Relaxed structures: GeS

In GeS, every S atom was replaced by Se or Te. Each began in the structure of GeS, and the atoms and the lattice relaxed within its symmetry.

GeS (P3m1), relaxed in LDA (VASP) (doubtful: it relaxed to a cell whose proportions differ from the given one's by over 8%):
{"group": "P3m1", "cell": {"a": 3.44, "c": 4.095}, "sites": [["Ge", "1a", 0, 0, 0.9702], ["S", "1b", "1/3", "2/3", 0.3046]]}

GeS (P3m1), relaxed in SCAN+rVV10 (VASP):
{"group": "P3m1", "cell": {"a": 3.469, "c": 4.52}, "sites": [["Ge", "1a", 0, 0, 0.9882], ["S", "1b", "1/3", "2/3", 0.2866]]}

GeSe (P3m1), relaxed in LDA (VASP) (doubtful: it relaxed to a cell whose proportions differ from the given one's by over 8%):
{"group": "P3m1", "cell": {"a": 3.623, "c": 4.093}, "sites": [["Ge", "1a", 0, 0, 0.9594], ["Se", "1b", "1/3", "2/3", 0.3154]]}

GeSe (P3m1), relaxed in SCAN+rVV10 (VASP):
{"group": "P3m1", "cell": {"a": 3.67, "c": 4.52}, "sites": [["Ge", "1a", 0, 0, 0.98], ["Se", "1b", "1/3", "2/3", 0.2948]]}

GeTe (P3m1), relaxed in rev-vdW-DF2 (Quantum ESPRESSO) (doubtful: two programs disagree under rev-vdW-DF2):
{"group": "P3m1", "cell": {"a": 3.975, "c": 4.45}, "sites": [["Ge", "1a", 0, 0, 0.961], ["Te", "1b", "1/3", "2/3", 0.3138]]}

GeTe (P3m1), relaxed in LDA (VASP):
{"group": "P3m1", "cell": {"a": 3.879, "c": 4.237}, "sites": [["Ge", "1a", 0, 0, 0.9504], ["Te", "1b", "1/3", "2/3", 0.3244]]}

GeTe (P3m1), relaxed in SCAN+rVV10 (VASP):
{"group": "P3m1", "cell": {"a": 3.927, "c": 4.529}, "sites": [["Ge", "1a", 0, 0, 0.9671], ["Te", "1b", "1/3", "2/3", 0.3077]]}

GeSe (P3m1), held on the lattice of GeS, relaxed in r2SCAN+rVV10 (VASP) (doubtful: two programs disagree under rev-vdW-DF2):
{"group": "P3m1", "cell": {"a": 3.466, "c": 4.532}, "sites": [["Ge", "1a", 0, 0, 0.9739], ["Se", "1b", "1/3", "2/3", 0.3009]]}

GeSe (P3m1), held on the lattice of GeS, relaxed in rev-vdW-DF2 (Quantum ESPRESSO) (doubtful: two programs disagree under rev-vdW-DF2):
{"group": "P3m1", "cell": {"a": 3.524, "c": 4.332}, "sites": [["Ge", "1a", 0, 0, 0.9641], ["Se", "1b", "1/3", "2/3", 0.3107]]}

GeSe (P3m1), held on the lattice of GeS, relaxed in SCAN+rVV10 (VASP):
{"group": "P3m1", "cell": {"a": 3.469, "c": 4.52}, "sites": [["Ge", "1a", 0, 0, 0.973], ["Se", "1b", "1/3", "2/3", 0.3018]]}
